Orthorhombic Pd10CdGaAs2 from first principles

The starting structure is that of Pd5CdAs (P4/mmm), with half of the Cd replaced by Ga in one ordered arrangement.

r2SCAN: meta-GGA DFT (VASP), gave the structure
PBEsol: plane-wave DFT (VASP), relaxed for itself
PET-OMAD-S: machine-learned potential, relaxed for itself

Computing times, on virtual CPUs of a shared Intel Xeon server
Method | k-points | One run
r2SCAN (VASP) | 9×5×4 | 3.8 min on 6 CPUs
PBEsol (VASP) | 9×5×4 | 3.7 min on 2 CPUs
r2SCAN+rVV10 (VASP) | 9×5×4 | 6 min on 4 CPUs
PET-OMAD-S | n/a | under 1 s on 1 CPU
One run is the wall time to compute the 14-atom cell from scratch, at fixed geometry with those k-points, plus any analysis of its bands, orbitals and charges, which differs between methods.

The density of states is a broadened average over interpolated bands, and can be 20% or more from the value at the Fermi level itself. The k-mesh alone can make changes of about 3% in the density of states, so its trend here is hardly resolved.

Method | Formation energy (eV/atom) | Volume per atom (Å³) | Bulk modulus (GPa) | Density of states within 0.4 eV of E_F (states/eV per atom)
r2SCAN | −0.465 | 15.83 | n/a | 0.30
PBEsol | −0.448 | 15.45 | n/a | 0.33
PET-OMAD-S | −0.445 | 15.47 | 164 | n/a

It has no band gap in r2SCAN, and the states at the Fermi level are mainly Pd d.

At 0 K, PET-OMAD-S finds no imaginary vibration in a supercell of 56 atoms.

Orthorhombic, Pmmm (No. 47), with a = 3.981 Å, b = 6.985 Å, c = 7.971 Å
Ga 1b (1/2, 0, 0)
As 2r (0, 1/2, 0.251)
Pd 4v (1/2, 0.284, 0.243), 2m (0, 0.286, 0), 2q (0, 0, 0.237), 2n (0, 0.286, 1/2)
Cd 1d (1/2, 0, 1/2)